Relaxed structures: Sn3As2S6

In Sn3As2S6, a fraction x of the S atoms was replaced by Se. Every composition used one cell of 11 atoms with 6 of these sites, and the atoms and the lattice relaxed.

Sn3As2S6 (P-3), relaxed in LDA (VASP):
{"group": "P-3", "cell": {"a": 6.859, "c": 6.442}, "sites": [["As", "2d", "1/3", "2/3", 0.079], ["S", "6g", 0.0781, 0.7182, 0.2635], ["Sn", "1a", 0, 0, 0], ["Sn", "2d", "1/3", "2/3", 0.5869]]}

Sn3As2S6 (P-3), relaxed in TM (VASP):
{"group": "P-3", "cell": {"a": 6.855, "c": 6.636}, "sites": [["As", "2d", "1/3", "2/3", 0.0986], ["S", "6g", 0.0998, 0.747, 0.2785], ["Sn", "1a", 0, 0, 0], ["Sn", "2d", "1/3", "2/3", 0.59]]}

Sn3As2S6 (P-3), relaxed in HISS (our DFT code):
{"group": "P-3", "cell": {"a": 6.999, "c": 6.624}, "sites": [["As", "2d", "1/3", "2/3", 0.0957], ["S", "6g", 0.0973, 0.733, 0.2696], ["Sn", "1a", 0, 0, 0], ["Sn", "2d", "1/3", "2/3", 0.5809]]}

Sn3As2Se3S3 (P1), relaxed in LDA (VASP):
11
Lattice="7.2105 0.2034 -0.0233 -3.4301 5.7406 0.0156 -0.0251 0.0035 6.5297" pbc="T T T"
Sn -3.391 5.69 0.071
As 0.163 3.872 0.457
S 0.964 2.084 1.594
S -1.761 4.05 1.701
Se 1.486 5.486 1.789
Sn 3.642 2.233 2.705
Sn 0.119 3.804 3.783
Se 2.196 0.511 4.682
Se 5.619 1.833 4.823
S 2.79 3.87 4.953
As 3.52 2.044 6.069

Sn3As2Se3S3 (P1), relaxed in r2SCAN (our DFT code):
11
Lattice="7.3306 0.1164 -0.0318 -3.5636 5.9825 0.0062 -0.0315 -0.0108 6.7559" pbc="T T T"
Sn 3.751 6.06 0.011
As 0.102 3.986 0.617
S 0.803 2.136 1.753
Se 1.477 5.606 1.809
S -1.764 4.306 1.86
Sn 3.481 2.162 2.741
Sn -0.031 3.982 3.935
Se 2.247 0.568 4.814
Se 5.739 1.727 4.972
S 2.997 3.91 4.985
As 3.643 2.097 6.129

Sn3As2Se3S3 (P1), relaxed in HSE06 (our DFT code):
11
Lattice="7.3255 0.1217 -0.0406 -3.5579 6.0328 -0.0009 -0.0395 -0.0237 6.7357" pbc="T T T"
Sn 3.741 6.11 -0.016
As 0.091 4.014 0.599
S 0.8 2.196 1.758
S -1.776 4.323 1.824
Se 1.445 5.647 1.78
Sn 3.528 2.157 2.753
Sn -0.004 3.991 3.877
Se 2.253 0.595 4.807
Se 5.709 1.736 4.937
S 2.987 3.936 4.997
As 3.633 2.106 6.114

Sn3As2Se5S (P1), relaxed in r2SCAN (our DFT code):
11
Lattice="7.1933 0.0789 -0.0066 -3.5281 6.2918 0.025 -0.0058 0.0234 6.7889" pbc="T T T"
As 0.038 4.207 0.599
Se 0.715 2.236 1.828
Se -2.033 4.579 1.79
Se 1.379 5.77 1.887
Sn 3.688 2.175 2.849
Sn 0.065 4.229 4.006
Se 2.928 4.14 4.949
Se 2.314 0.546 4.989
S 5.545 1.872 4.986
As 3.669 2.173 6.199
Sn -0.018 0.068 6.745

Sn3As2Se5S (P1), relaxed in HSE06 (our DFT code):
11
Lattice="7.2298 0.0729 -0.0093 -3.5515 6.3075 0.0319 -0.0086 0.0295 6.7676" pbc="T T T"
As 0.032 4.225 0.598
Se 0.71 2.26 1.813
Se -2.032 4.593 1.786
Se 1.374 5.769 1.883
Sn 3.71 2.182 2.859
Sn 0.068 4.233 3.979
Se 2.936 4.132 4.938
Se 2.334 0.554 4.982
S 5.545 1.88 4.972
As 3.674 2.179 6.183
Sn -0.012 0.073 6.726

Sn3As2Se6 (P-3), relaxed in PBEsol (our DFT code):
{"group": "P-3", "cell": {"a": 7.211, "c": 6.674}, "sites": [["As", "2d", "1/3", "2/3", 0.0669], ["Se", "6g", 0.0675, 0.7089, 0.2583], ["Sn", "1a", 0, 0, 0], ["Sn", "2d", "1/3", "2/3", 0.5775]]}

Sn3As2Se6 (P-3), relaxed in HISS (our DFT code):
{"group": "P-3", "cell": {"a": 7.301, "c": 6.762}, "sites": [["As", "2d", "1/3", "2/3", 0.0872], ["Se", "6g", 0.0861, 0.7258, 0.2687], ["Sn", "1a", 0, 0, 0], ["Sn", "2d", "1/3", "2/3", 0.5843]]}

Sn3As2Se6 (P-3), relaxed in HSE06 (our DFT code):
{"group": "P-3", "cell": {"a": 7.324, "c": 6.791}, "sites": [["As", "2d", "1/3", "2/3", 0.085], ["Se", "6g", 0.0824, 0.7223, 0.2673], ["Sn", "1a", 0, 0, 0], ["Sn", "2d", "1/3", "2/3", 0.5825]]}
